Relaxed structures: Nb3HfO8

The Hf and Nb atoms of Nb3HfO8 were arranged in different patterns on the sites that they share. All patterns used one cell of 24 atoms with 8 of these sites, and the atoms and the lattice relaxed.

Nb3HfO8 (Cmmm), relaxed in r2SCAN:
{"group": "Cmmm", "cell": {"a": 6.829, "b": 6.963, "c": 6.083}, "sites": [["Hf", "2d", 0, 0, 0.5], ["Nb", "2a", 0, 0, 0], ["Nb", "4l", 0, 0.5, 0.2312], ["O", "4i", 0, 0.2819, 0], ["O", "4j", 0, 0.3039, 0.5], ["O", "8o", 0.2032, 0, 0.2434]]}

Nb3HfO8 (Cmmm), relaxed in PBEsol:
{"group": "Cmmm", "cell": {"a": 6.837, "b": 6.912, "c": 6.051}, "sites": [["Hf", "2d", 0, 0, 0.5], ["Nb", "2a", 0, 0, 0], ["Nb", "4l", 0, 0.5, 0.2429], ["O", "4i", 0, 0.2916, 0], ["O", "4j", 0, 0.3019, 0.5], ["O", "8o", 0.2038, 0, 0.2423]]}

Nb3HfO8 (Cmmm), relaxed in r2SCAN+rVV10:
{"group": "Cmmm", "cell": {"a": 6.813, "b": 6.946, "c": 6.077}, "sites": [["Hf", "2d", 0, 0, 0.5], ["Nb", "2a", 0, 0, 0], ["Nb", "4l", 0, 0.5, 0.2315], ["O", "4i", 0, 0.2821, 0], ["O", "4j", 0, 0.3038, 0.5], ["O", "8o", 0.2033, 0, 0.2435]]}

Nb3HfO8 (Imm2), relaxed in r2SCAN+rVV10:
{"group": "Imm2", "cell": {"a": 6.874, "b": 6.887, "c": 12.124}, "sites": [["Hf", "2a", 0, 0, 0.2565], ["Hf", "2b", 0, 0.5, 0.1345], ["Nb", "2a", 0, 0, 0.5198], ["Nb", "2a", 0, 0, 0.7426], ["Nb", "2a", 0, 0, 0.9915], ["Nb", "2b", 0, 0.5, 0.3914], ["Nb", "2b", 0, 0.5, 0.6145], ["Nb", "2b", 0, 0.5, 0.8729], ["O", "4c", 0.1961, 0.5, 0.7582], ["O", "4c", 0.2002, 0.5, 0.0018], ["O", "4c", 0.205, 0.5, 0.2606], ["O", "4c", 0.2188, 0.5, 0.5098], ["O", "4d", 0, 0.1956, 0.1269], ["O", "4d", 0, 0.2041, 0.3862], ["O", "4d", 0, 0.2077, 0.8818], ["O", "4d", 0, 0.2189, 0.6353]]}

Nb3HfO8 (Immm), relaxed in r2SCAN:
{"group": "Immm", "cell": {"a": 6.917, "b": 6.923, "c": 12.063}, "sites": [["Hf", "4j", 0, 0.5, 0.1321], ["Nb", "2a", 0, 0, 0], ["Nb", "2c", 0, 0, 0.5], ["Nb", "4i", 0, 0, 0.2614], ["Nb", "4j", 0, 0.5, 0.39], ["O", "4e", 0.2189, 0.5, 0.5], ["O", "4f", 0.2019, 0.5, 0], ["O", "8l", 0, 0.1929, 0.1256], ["O", "8l", 0, 0.211, 0.3729], ["O", "8m", 0.2082, 0.5, 0.253]]}

Nb3HfO8 (Immm), relaxed in PBEsol:
{"group": "Immm", "cell": {"a": 6.899, "b": 6.915, "c": 11.974}, "sites": [["Hf", "4j", 0, 0.5, 0.1326], ["Nb", "2a", 0, 0, 0], ["Nb", "2c", 0, 0, 0.5], ["Nb", "4i", 0, 0, 0.2614], ["Nb", "4j", 0, 0.5, 0.3888], ["O", "4e", 0.218, 0.5, 0.5], ["O", "4f", 0.2023, 0.5, 0], ["O", "8l", 0, 0.1937, 0.1253], ["O", "8l", 0, 0.211, 0.3734], ["O", "8m", 0.2089, 0.5, 0.2547]]}

Nb3HfO8 (Immm), relaxed in r2SCAN+rVV10:
{"group": "Immm", "cell": {"a": 6.901, "b": 6.906, "c": 12.046}, "sites": [["Hf", "4j", 0, 0.5, 0.1322], ["Nb", "2a", 0, 0, 0], ["Nb", "2c", 0, 0, 0.5], ["Nb", "4i", 0, 0, 0.2612], ["Nb", "4j", 0, 0.5, 0.3899], ["O", "4e", 0.219, 0.5, 0.5], ["O", "4f", 0.202, 0.5, 0], ["O", "8l", 0, 0.1934, 0.1256], ["O", "8l", 0, 0.211, 0.3729], ["O", "8m", 0.2082, 0.5, 0.2533]]}
